Relaxed structures: YNbN2S

Films of YNbN2S with (11-20) faces were cut to different thicknesses. Each has the bulk's composition, and bare surfaces. Indices refer to the conventional cell of the ordered crystal (P-6m2). The in-plane lattice was held at the bulk's, and all atoms relaxed.

The (11-20) surface of YNbN2S (P-6m2), 3.6 Å film, relaxed in PBEsol (GPAW):
20
Lattice="12.6264 0 0 0 6.3 0 0 0 14.8204" pbc="T T F"
S 6.313 1.479 4.9
N 2.646 1.137 6.113
N 9.981 1.137 6.113
Nb 4.474 1.033 6.435
Nb 8.153 1.033 6.435
S 0 3.705 6.45
Y 1.973 5.496 6.944
Y 10.654 5.496 6.944
N 4.385 5.492 6.981
N 8.242 5.492 6.981
N 4.385 2.342 7.839
N 8.242 2.342 7.839
Y 1.973 2.346 7.877
Y 10.654 2.346 7.877
S 0 0.555 8.37
Nb 4.474 4.183 8.386
Nb 8.153 4.183 8.386
N 2.646 4.287 8.708
N 9.981 4.287 8.708
S 6.313 4.629 9.921

The (11-20) surface of YNbN2S (P-6m2), 5.5 Å film, relaxed in PBEsol (GPAW):
30
Lattice="12.6264 0 0 0 6.3 0 0 0 16.6408" pbc="T T F"
S 6.313 1.72 5.196
S 0 3.549 6.202
N 2.713 1.207 6.397
N 9.913 1.207 6.397
Y 1.959 5.378 6.482
Y 10.668 5.378 6.482
Nb 4.524 0.97 6.675
Nb 8.103 0.97 6.675
N 4.236 5.32 6.678
N 8.39 5.32 6.678
S 0 0.17 8.32
Y 1.863 2.197 8.32
N 4.427 2.234 8.32
N 8.199 2.234 8.32
Y 10.763 2.197 8.32
N 2.412 4.303 8.32
Nb 4.323 4.298 8.32
Nb 8.303 4.298 8.32
N 10.215 4.303 8.32
S 6.313 6.231 8.32
Nb 4.524 0.97 9.966
Nb 8.103 0.97 9.966
N 4.236 5.32 9.963
N 8.39 5.32 9.963
N 2.713 1.207 10.244
N 9.913 1.207 10.244
Y 1.959 5.378 10.159
Y 10.668 5.378 10.159
S 0 3.549 10.439
S 6.313 1.72 11.445

The (11-20) surface of YNbN2S (P-6m2), 7.3 Å film, relaxed in PBEsol (GPAW):
40
Lattice="12.6264 0 0 0 6.3 0 0 0 18.4612" pbc="T T F"
S 6.313 1.649 5.185
N 2.751 1.116 6.209
N 9.875 1.116 6.209
S 0 3.487 6.213
Y 1.984 5.327 6.565
Y 10.643 5.327 6.565
Nb 4.525 0.947 6.669
Nb 8.101 0.947 6.669
N 4.291 5.297 6.822
N 8.336 5.297 6.822
S 0 0.131 8.144
Y 1.843 2.189 8.063
Y 10.783 2.189 8.063
N 4.241 2.214 8.232
N 8.386 2.214 8.232
Nb 4.354 4.295 8.447
Nb 8.273 4.295 8.447
N 2.442 4.302 8.471
N 10.184 4.302 8.471
S 6.313 0.058 8.551
S 6.313 3.208 9.91
Nb 4.354 1.145 10.014
Nb 8.273 1.145 10.014
N 2.442 1.152 9.991
N 10.184 1.152 9.991
N 4.241 5.364 10.229
N 8.386 5.364 10.229
S 0 3.281 10.317
Y 1.843 5.339 10.398
Y 10.783 5.339 10.398
N 4.291 2.147 11.639
N 8.336 2.147 11.639
Nb 4.525 4.097 11.793
Nb 8.101 4.097 11.793
Y 1.984 2.177 11.896
Y 10.643 2.177 11.896
S 0 0.337 12.248
N 2.751 4.266 12.252
N 9.875 4.266 12.252
S 6.313 4.799 13.276
